Relaxed structures: Mn2CoNi

Shear strain was applied to Mn2CoNi between [100] and [001]. The strain is the decrease of the right angle between them, in hundredths of a radian. Only the atoms relaxed in the strained cells.

Mn2CoNi (P4/mmm), +1.2% shear strain between [100] and [001], spin-polarized, relaxed in PBEsol (VASP):
{"group": "P2/m", "cell": {"a": 2.856, "b": 2.856, "c": 5.651, "beta": 90.69}, "sites": [["Co", "1h", 0.5, 0.5, 0.5], ["Mn", "2m", 0, 0, 0.2541], ["Ni", "1e", 0.5, 0.5, 0]]}

Mn2CoNi (P4/mmm), +2.4% shear strain between [100] and [001], spin-polarized, relaxed in PBEsol (VASP):
{"group": "P2/m", "cell": {"a": 2.856, "b": 2.856, "c": 5.651, "beta": 91.38}, "sites": [["Co", "1h", 0.5, 0.5, 0.5], ["Mn", "2m", 0.0001, 0, 0.2541], ["Ni", "1e", 0.5, 0.5, 0]]}

Mn2CoNi (P4/mmm), +3.6% shear strain between [100] and [001], spin-polarized, relaxed in PBEsol (VASP):
{"group": "P2/m", "cell": {"a": 2.856, "b": 2.856, "c": 5.652, "beta": 92.06}, "sites": [["Co", "1h", 0.5, 0.5, 0.5], ["Mn", "2m", 0.0001, 0, 0.2541], ["Ni", "1e", 0.5, 0.5, 0]]}
